Relaxed structures: Sc2Sb2Se3Te3

In a sheet of Sc2Sb2Se3Te3, a fraction x of the Se atoms was replaced by S. Every composition used one cell of 20 atoms with 6 of these sites, and the atoms and the in-plane lattice relaxed.

A sheet of Sc2Sb2Se2STe3, relaxed in PBEsol (GPAW):
20
Lattice="-7.0911 3.9545 0 0 -7.909 0 0 0 19.7929" pbc="T T F"
Te -2.611 -3.954 6.44
Te -5.826 -1.963 6.472
Te -2.608 0 6.526
Te -5.826 1.963 6.472
Sb -1.157 -5.912 7.936
Sb -1.157 -1.997 7.936
Sc -4.947 -3.954 8.334
Sc -5.029 0 8.432
Te -3.595 -1.97 9.932
Te -3.595 1.97 9.932
Se -6.955 -3.954 10.085
S -6.822 0 10.214
Sc -5.875 -1.968 11.731
Sc -5.875 1.968 11.731
Sb -2.325 -3.954 11.976
Sb -2.32 0 12.029
S -4.703 -3.954 12.927
Se -4.725 0 13.193
Se -1.026 -5.92 13.335
Se -1.026 -1.989 13.335

A sheet of Sc2Sb2SeS2Te3, relaxed in PBEsol (GPAW):
20
Lattice="-7.0505 3.9268 0 0 -7.8537 0 0 0 19.7301" pbc="T T F"
Te -5.787 -1.963 6.434
Te -5.787 1.963 6.434
Te -2.616 -3.927 6.473
Te -2.616 0 6.473
Sb -1.146 -5.89 7.91
Sb -1.146 -1.963 7.91
Sc -5.013 -3.927 8.391
Sc -5.013 0 8.391
Te -3.573 -1.963 9.887
Te -3.573 1.963 9.887
S -6.811 -3.927 10.162
S -6.811 0 10.162
Sc -5.832 -1.963 11.693
Sc -5.832 1.963 11.693
Sb -2.31 -3.927 11.963
Sb -2.31 0 11.963
S -4.665 -3.927 12.937
S -4.665 0 12.937
Se -1.024 -5.89 13.315
Se -1.024 -1.963 13.315

A sheet of Sc4Sb4SeS5Te6, relaxed in PBEsol (GPAW):
20
Lattice="-7.0267 3.9191 0 0 -7.8383 0 0 0 19.7079" pbc="T T F"
Te -5.756 -1.96 6.422
Te -5.77 1.96 6.432
Te -2.611 -3.918 6.464
Te -2.611 -0.001 6.464
Sb -1.139 -5.879 7.899
Sb -1.15 -1.96 7.914
Sc -4.999 -3.917 8.388
Sc -4.999 -0.002 8.388
Te -3.566 -1.96 9.902
Te -3.555 1.96 9.88
S -6.795 -3.923 10.161
S -6.795 0.004 10.161
Sc -5.843 -1.96 11.722
Sc -5.809 1.96 11.702
Sb -2.284 -3.929 11.946
Sb -2.284 0.009 11.946
S -4.643 -3.924 12.939
S -4.643 0.005 12.939
S -1.03 -5.879 13.12
Se -1.012 -1.96 13.316

A sheet of Sc2Sb2S3Te3, relaxed in PBEsol (GPAW):
20
Lattice="-7.0049 3.9127 0 0 -7.8254 0 0 0 19.6858" pbc="T T F"
Te -5.741 -1.956 6.42
Te -5.741 1.956 6.42
Te -2.604 -3.913 6.457
Te -2.604 0 6.457
Sb -1.142 -5.869 7.904
Sb -1.142 -1.956 7.904
Sc -4.985 -3.913 8.384
Sc -4.985 0 8.384
Te -3.55 -1.956 9.895
Te -3.55 1.956 9.895
S -6.779 -3.913 10.158
S -6.779 0 10.158
Sc -5.822 -1.956 11.73
Sc -5.822 1.956 11.73
Sb -2.261 -3.913 11.932
Sb -2.261 0 11.932
S -4.624 -3.913 12.94
S -4.624 0 12.94
S -1.02 -5.869 13.121
S -1.02 -1.956 13.121
